Relaxed structures: Nb5WC3

In Nb5WC3, every Nb atom was replaced by Ti, V or Zr. Each began in the structure of Nb5WC3, and the atoms and the lattice relaxed within its symmetry.

Nb5WC3 (P3m1), relaxed in LDA (Quantum ESPRESSO):
{"group": "P3m1", "cell": {"a": 3.083, "c": 14.552}, "sites": [["C", "1b", "1/3", "2/3", 0.3373], ["C", "1b", "1/3", "2/3", 0.6613], ["C", "1b", "1/3", "2/3", 0.9993], ["Nb", "1a", 0, 0, 0.2531], ["Nb", "1a", 0, 0, 0.9146], ["Nb", "1c", "2/3", "1/3", 0.0837], ["Nb", "1c", "2/3", "1/3", 0.422], ["Nb", "1c", "2/3", "1/3", 0.7456], ["W", "1a", 0, 0, 0.5831]]}

Nb5WC3 (P3m1), relaxed in rMS-RPBEl (VASP):
{"group": "P3m1", "cell": {"a": 3.117, "c": 14.717}, "sites": [["C", "1b", "1/3", "2/3", 0.3375], ["C", "1b", "1/3", "2/3", 0.6612], ["C", "1b", "1/3", "2/3", 0.9992], ["Nb", "1a", 0, 0, 0.2535], ["Nb", "1a", 0, 0, 0.9147], ["Nb", "1c", "2/3", "1/3", 0.0835], ["Nb", "1c", "2/3", "1/3", 0.4221], ["Nb", "1c", "2/3", "1/3", 0.745], ["W", "1a", 0, 0, 0.5833]]}

Ti5WC3 (P3m1), relaxed in PBEsol (our DFT code):
{"group": "P3m1", "cell": {"a": 3.011, "c": 14.542}, "sites": [["C", "1b", "1/3", "2/3", 0.3357], ["C", "1b", "1/3", "2/3", 0.6652], ["C", "1b", "1/3", "2/3", 0.9996], ["Ti", "1a", 0, 0, 0.2557], ["Ti", "1a", 0, 0, 0.9191], ["Ti", "1c", "2/3", "1/3", 0.0794], ["Ti", "1c", "2/3", "1/3", 0.4174], ["Ti", "1c", "2/3", "1/3", 0.7456], ["W", "1a", 0, 0, 0.5822]]}

Ti5WC3 (P3m1), relaxed in r2SCAN+SOC (our DFT code):
{"group": "P3m1", "cell": {"a": 3.032, "c": 14.645}, "sites": [["C", "1b", "1/3", "2/3", 0.336], ["C", "1b", "1/3", "2/3", 0.6648], ["C", "1b", "1/3", "2/3", 0.9997], ["Ti", "1a", 0, 0, 0.256], ["Ti", "1a", 0, 0, 0.9191], ["Ti", "1c", "2/3", "1/3", 0.0794], ["Ti", "1c", "2/3", "1/3", 0.4176], ["Ti", "1c", "2/3", "1/3", 0.7457], ["W", "1a", 0, 0, 0.5819]]}

Ti5WC3 (P3m1), relaxed in HSE06 (our DFT code):
{"group": "P3m1", "cell": {"a": 3.016, "c": 14.61}, "sites": [["C", "1b", "1/3", "2/3", 0.3358], ["C", "1b", "1/3", "2/3", 0.6651], ["C", "1b", "1/3", "2/3", 0.9999], ["Ti", "1a", 0, 0, 0.2558], ["Ti", "1a", 0, 0, 0.92], ["Ti", "1c", "2/3", "1/3", 0.0795], ["Ti", "1c", "2/3", "1/3", 0.417], ["Ti", "1c", "2/3", "1/3", 0.7451], ["W", "1a", 0, 0, 0.5818]]}

V5WC3 (P3m1), relaxed in PBEsol (our DFT code):
{"group": "P3m1", "cell": {"a": 2.897, "c": 13.494}, "sites": [["C", "1b", "1/3", "2/3", 0.0007], ["C", "1b", "1/3", "2/3", 0.3296], ["C", "1b", "1/3", "2/3", 0.6742], ["V", "1a", 0, 0, 0.2471], ["V", "1a", 0, 0, 0.9176], ["V", "1c", "2/3", "1/3", 0.0835], ["V", "1c", "2/3", "1/3", 0.4128], ["V", "1c", "2/3", "1/3", 0.7544], ["W", "1a", 0, 0, 0.5802]]}

V5WC3 (P3m1), relaxed in LDA (Quantum ESPRESSO):
{"group": "P3m1", "cell": {"a": 2.877, "c": 13.383}, "sites": [["C", "1b", "1/3", "2/3", 0.0007], ["C", "1b", "1/3", "2/3", 0.3293], ["C", "1b", "1/3", "2/3", 0.6747], ["V", "1a", 0, 0, 0.2465], ["V", "1a", 0, 0, 0.9174], ["V", "1c", "2/3", "1/3", 0.0837], ["V", "1c", "2/3", "1/3", 0.4126], ["V", "1c", "2/3", "1/3", 0.7551], ["W", "1a", 0, 0, 0.5799]]}

V5WC3 (P3m1), relaxed in rMS-RPBEl (VASP):
{"group": "P3m1", "cell": {"a": 2.921, "c": 13.563}, "sites": [["C", "1b", "1/3", "2/3", 0.0004], ["C", "1b", "1/3", "2/3", 0.3304], ["C", "1b", "1/3", "2/3", 0.6734], ["V", "1a", 0, 0, 0.2465], ["V", "1a", 0, 0, 0.9159], ["V", "1c", "2/3", "1/3", 0.0845], ["V", "1c", "2/3", "1/3", 0.415], ["V", "1c", "2/3", "1/3", 0.7543], ["W", "1a", 0, 0, 0.5797]]}

V5WC3 (P3m1), relaxed in r2SCAN+SOC (our DFT code):
{"group": "P3m1", "cell": {"a": 2.911, "c": 13.566}, "sites": [["C", "1b", "1/3", "2/3", 0.0006], ["C", "1b", "1/3", "2/3", 0.3298], ["C", "1b", "1/3", "2/3", 0.6739], ["V", "1a", 0, 0, 0.2469], ["V", "1a", 0, 0, 0.9172], ["V", "1c", "2/3", "1/3", 0.0839], ["V", "1c", "2/3", "1/3", 0.4134], ["V", "1c", "2/3", "1/3", 0.7545], ["W", "1a", 0, 0, 0.5798]]}

V5WC3 (P3m1), relaxed in HSE06 (our DFT code):
{"group": "P3m1", "cell": {"a": 2.89, "c": 13.452}, "sites": [["C", "1b", "1/3", "2/3", 0.0007], ["C", "1b", "1/3", "2/3", 0.3294], ["C", "1b", "1/3", "2/3", 0.6748], ["V", "1a", 0, 0, 0.2459], ["V", "1a", 0, 0, 0.9167], ["V", "1c", "2/3", "1/3", 0.0844], ["V", "1c", "2/3", "1/3", 0.4136], ["V", "1c", "2/3", "1/3", 0.7552], ["W", "1a", 0, 0, 0.5794]]}

Zr5WC3 (P3m1), relaxed in PBEsol (our DFT code):
{"group": "P3m1", "cell": {"a": 3.234, "c": 15.8}, "sites": [["C", "1b", "1/3", "2/3", 0.3428], ["C", "1b", "1/3", "2/3", 0.653], ["C", "1b", "1/3", "2/3", 0.9985], ["W", "1a", 0, 0, 0.5855], ["Zr", "1a", 0, 0, 0.2619], ["Zr", "1a", 0, 0, 0.9171], ["Zr", "1c", "2/3", "1/3", 0.0795], ["Zr", "1c", "2/3", "1/3", 0.4256], ["Zr", "1c", "2/3", "1/3", 0.736]]}

Zr5WC3 (P3m1), relaxed in r2SCAN+SOC (our DFT code):
{"group": "P3m1", "cell": {"a": 3.268, "c": 15.928}, "sites": [["C", "1b", "1/3", "2/3", 0.3431], ["C", "1b", "1/3", "2/3", 0.6524], ["C", "1b", "1/3", "2/3", 0.9985], ["W", "1a", 0, 0, 0.5855], ["Zr", "1a", 0, 0, 0.2625], ["Zr", "1a", 0, 0, 0.9172], ["Zr", "1c", "2/3", "1/3", 0.0791], ["Zr", "1c", "2/3", "1/3", 0.4256], ["Zr", "1c", "2/3", "1/3", 0.7361]]}

Zr5WC3 (P3m1), relaxed in HSE06 (our DFT code):
{"group": "P3m1", "cell": {"a": 3.252, "c": 15.927}, "sites": [["C", "1b", "1/3", "2/3", 0.3431], ["C", "1b", "1/3", "2/3", 0.6527], ["C", "1b", "1/3", "2/3", 0.9986], ["W", "1a", 0, 0, 0.5852], ["Zr", "1a", 0, 0, 0.2633], ["Zr", "1a", 0, 0, 0.9184], ["Zr", "1c", "2/3", "1/3", 0.0786], ["Zr", "1c", "2/3", "1/3", 0.4254], ["Zr", "1c", "2/3", "1/3", 0.7348]]}

V5WC3 (P3m1), held on the lattice of Nb5WC3, relaxed in r2SCAN (our DFT code):
{"group": "P3m1", "cell": {"a": 3.121, "c": 14.738}, "sites": [["C", "1b", "1/3", "2/3", 0.341], ["C", "1b", "1/3", "2/3", 0.6675], ["C", "1b", "1/3", "2/3", 0.9943], ["V", "1a", 0, 0, 0.2722], ["V", "1a", 0, 0, 0.9232], ["V", "1c", "2/3", "1/3", 0.0629], ["V", "1c", "2/3", "1/3", 0.4147], ["V", "1c", "2/3", "1/3", 0.7384], ["W", "1a", 0, 0, 0.5857]]}

V5WC3 (P3m1), held on the lattice of Nb5WC3, relaxed in PBEsol (our DFT code):
{"group": "P3m1", "cell": {"a": 3.101, "c": 14.643}, "sites": [["C", "1b", "1/3", "2/3", 0.3375], ["C", "1b", "1/3", "2/3", 0.6658], ["C", "1b", "1/3", "2/3", 0.9995], ["V", "1a", 0, 0, 0.2672], ["V", "1a", 0, 0, 0.9286], ["V", "1c", "2/3", "1/3", 0.0697], ["V", "1c", "2/3", "1/3", 0.4111], ["V", "1c", "2/3", "1/3", 0.7366], ["W", "1a", 0, 0, 0.5838]]}

V5WC3 (P3m1), held on the lattice of Nb5WC3, relaxed in r2SCAN+SOC (our DFT code):
{"group": "P3m1", "cell": {"a": 3.121, "c": 14.739}, "sites": [["C", "1b", "1/3", "2/3", 0.3406], ["C", "1b", "1/3", "2/3", 0.6676], ["C", "1b", "1/3", "2/3", 0.9947], ["V", "1a", 0, 0, 0.2717], ["V", "1a", 0, 0, 0.9235], ["V", "1c", "2/3", "1/3", 0.0635], ["V", "1c", "2/3", "1/3", 0.4143], ["V", "1c", "2/3", "1/3", 0.7385], ["W", "1a", 0, 0, 0.5856]]}

V5WC3 (P3m1), held on the lattice of Nb5WC3, relaxed in HSE06 (our DFT code):
{"group": "P3m1", "cell": {"a": 3.103, "c": 14.689}, "sites": [["C", "1b", "1/3", "2/3", 0.3479], ["C", "1b", "1/3", "2/3", 0.6705], ["C", "1b", "1/3", "2/3", 0.9853], ["V", "1a", 0, 0, 0.2829], ["V", "1a", 0, 0, 0.916], ["V", "1c", "2/3", "1/3", 0.0503], ["V", "1c", "2/3", "1/3", 0.4188], ["V", "1c", "2/3", "1/3", 0.7394], ["W", "1a", 0, 0, 0.5888]]}
